Relaxed structures: ZrSi5N8

In ZrSi5N8, one Si atom in 10 (site 1 of 2) was replaced by V or Bi. All runs used one cell of 28 atoms, in which the atoms and the lattice relaxed.

V substituting for Si (site 1 of 2) in ZrSi5N8 (I-4), 1 in 10, spin-polarized, relaxed in PBE (VASP):
28
Lattice="-0.0034 6.6659 0.0652 -6.9259 0.0033 0.0413 -0.0414 0.0652 6.565" pbc="T T T"
Si -0.016 6.621 0.074
N -1.68 2.774 0.298
N -1.509 5.641 0.378
Si -5.262 4.207 0.889
N -3.761 0.577 1.46
N -6.665 0.948 1.578
Si -0.749 2.466 1.703
Si -2.738 5.854 1.676
N -3.712 4.337 1.823
N -6.616 3.841 1.897
Si -5.081 0.886 2.527
N -1.928 2.343 3.1
N -1.853 6.145 3.095
Si -3.422 3.353 3.318
Zr -0.035 5.258 3.276
N -4.845 2.333 3.514
N -5.157 6.16 3.612
Si -1.863 0.835 4.071
V -6.265 2.552 4.894
N -0.377 4.079 4.879
N -3.25 4.311 4.896
N -0.362 0.888 5.044
Si -4.273 5.837 5.039
N -3.201 0.526 5.112
Si -1.729 4.28 5.91
N -5.321 2.901 6.39
N -5.475 5.714 6.432
Zr -3.521 1.943 6.506

Bi substituting for Si (site 1 of 2) in ZrSi5N8 (I-4), 1 in 10, spin-polarized, relaxed in PBE (VASP):
28
Lattice="0.0027 6.787 0.0699 -7.0954 -0.0026 0.0747 -0.0755 0.0698 6.512" pbc="T T T"
Si -0.035 6.615 0.084
N -1.601 2.847 0.248
N -1.544 5.695 0.48
Si -5.371 4.236 1
N -3.879 0.506 1.373
N -6.834 0.918 1.601
Si -0.703 2.522 1.693
Si -2.845 5.943 1.673
N -3.765 4.422 1.84
N -6.746 3.899 2.049
Si -5.154 0.858 2.449
N -1.934 2.378 3.111
Zr -0.127 5.581 3.149
N -2.03 6.309 3.088
N -4.744 2.309 3.307
Si -3.424 3.428 3.291
N -5.317 6.311 3.616
Si -2.044 0.823 4.081
Bi -6.51 2.63 4.755
N -0.523 4.509 4.79
N -3.38 4.403 4.883
N -0.525 0.646 4.994
Si -4.442 5.947 5.048
N -3.381 0.544 5.144
Si -1.829 4.411 5.868
Zr -3.557 2.017 6.535
N -5.361 2.902 6.54
N -5.652 5.744 6.462
